Crystal record: BaLa2V5 (P63/mmc)

The starting structure is that of Ba3Al5 (P63/mmc), with Al replaced by V, and the Ba on one of its sites replaced by La.

VASP relaxed the atoms and the lattice in PBE, with PBE PAW potentials (V_pv, Ba_sv_GW, La), a 520 eV cutoff, Gaussian smearing of 0.1 eV and 6×6×2 k-points along the computed cell's own vectors. The spins are collinear and spin–orbit coupling is left out, so no moment has an orbital part. An atom's moment is the part within a sphere round it, so the atoms' moments needn't add up to the cell's. In a test, such moments on V to Ni lay typically 0.2 to 0.4 μB from measured ordered moments. In a test, a search of spin orders like the one below ended with antiparallel spins for three in four known antiferromagnets, and with parallel ones for seven in eight ferromagnets.

Computing times, on virtual CPUs of a shared Intel Xeon server
Method | k-points | Work | Runs | Total CPU time
PBE (VASP) | 6×6×2 | 1 cell of 16 atoms, relaxed | 11 | 18 h
A total includes any relaxation, mostly from another method's geometry, and further runs for band edges, spin states, other properties or references, whose cells and meshes can differ.

The PBE formation energy is against the pure elements, each relaxed by the same method, and has no fitted corrections. In a test on known compounds, such values lay typically 0.05 eV per atom from measured enthalpies, and over 0.18 in one case of ten.

The crystal is hexagonal (P63/mmc). Its 16-atom cell in JSON:
{"lattice_angstrom": [[5.5529, 0.0, 0.0], [-2.7764, 4.809, 0.0], [0.0, 0.0, 14.7132]], "species": ["V", "V", "V", "V", "V", "V", "V", "V", "V", "V", "Ba", "Ba", "La", "La", "La", "La"], "fractional": [[0.8203, 0.6406, 0.75], [0.1797, 0.8203, 0.25], [0.6406, 0.8203, 0.25], [0.3594, 0.1797, 0.75], [0.8203, 0.1797, 0.75], [0.1797, 0.3594, 0.25], [0.3333, 0.6667, 0.1134], [0.6667, 0.3333, 0.6134], [0.6667, 0.3333, 0.8866], [0.3333, 0.6667, 0.3866], [0.0, 0.0, 0.5], [0.0, 0.0, 0.0], [0.3333, 0.6667, 0.8701], [0.6667, 0.3333, 0.3701], [0.6667, 0.3333, 0.1299], [0.3333, 0.6667, 0.6299]]}

Spin moments in μB, in the same order of atoms:
PBE: −0.60 0.60 0.60 −0.60 −0.60 0.60 −1.50 1.50 1.50 −1.50 0.00 0.00 0.00 0.00 0.00 0.00

Net spin moment of the 16-atom cell: PBE gives 0.00 μB
Formation energy: PBE gives 0.557 eV/atom
Volume: PBE gives 24.56 Å³ per atom

In PBE the state given has antiparallel spins that cancel, and no gap or one of under 0.1 eV. Its spins started with sizes of 2.5 μB on V. The crystal was first relaxed from a start with parallel spins, and two other patterns of signs were then tried at that geometry. The lower lay 5 meV per atom of V below the first state, so it was relaxed in its turn and is the one given. The first had antiparallel spins that don't cancel, with a net moment of 3.32 μB for this cell. So small a difference leaves the true order open. The relaxation kept the symmetry of the atoms and their starting spins. Any distortions of under 0.02 Å were then averaged out.

As the formation energy is positive, the crystal is unstable against its elements in this method.